Relaxed structures: CoGe

One point defect at a time was put into CoGe: Co vacancy; Ge vacancy. The perfect cell has 32 atoms. Its lattice was held, and the atoms relaxed.

A neutral Co vacancy in CoGe (P213), 32-atom cell, relaxed in PBEsol (Quantum ESPRESSO):
{"group": "R3", "cell": {"a": 12.915, "c": 7.909}, "sites": [["Co", "9b", 0.0005, 0.4989, 0.8626], ["Co", "9b", 0.0073, 0.6284, 0.3794], ["Co", "9b", 0.0093, 0.1301, 0.3782], ["Co", "9b", 0.0388, 0.2109, 0.7143], ["Co", "9b", 0.1781, 0.4651, 0.7118], ["Ge", "3a", 0, 0, 0.1521], ["Ge", "9b", 0.0492, 0.8609, 0.9478], ["Ge", "9b", 0.0539, 0.3556, 0.9469], ["Ge", "9b", 0.1375, 0.1132, 0.6123], ["Ge", "9b", 0.1425, 0.6973, 0.9489], ["Ge", "9b", 0.167, 0.8327, 0.4933]]}

A neutral Ge vacancy in CoGe (P213), 32-atom cell, spin-polarized, relaxed in PBEsol (Quantum ESPRESSO):
{"group": "R3", "cell": {"a": 12.915, "c": 7.909}, "sites": [["Co", "3a", 0, 0, 0.8512], ["Co", "9b", 0.0056, 0.6334, 0.3762], ["Co", "9b", 0.012, 0.132, 0.384], ["Co", "9b", 0.0384, 0.2118, 0.716], ["Co", "9b", 0.1649, 0.3334, 0.196], ["Co", "9b", 0.173, 0.4581, 0.7081], ["Ge", "9b", 0.0021, 0.5039, 0.1605], ["Ge", "9b", 0.0505, 0.8636, 0.9577], ["Ge", "9b", 0.0547, 0.3575, 0.9465], ["Ge", "9b", 0.1374, 0.1132, 0.6128], ["Ge", "9b", 0.1517, 0.6959, 0.9386]]}
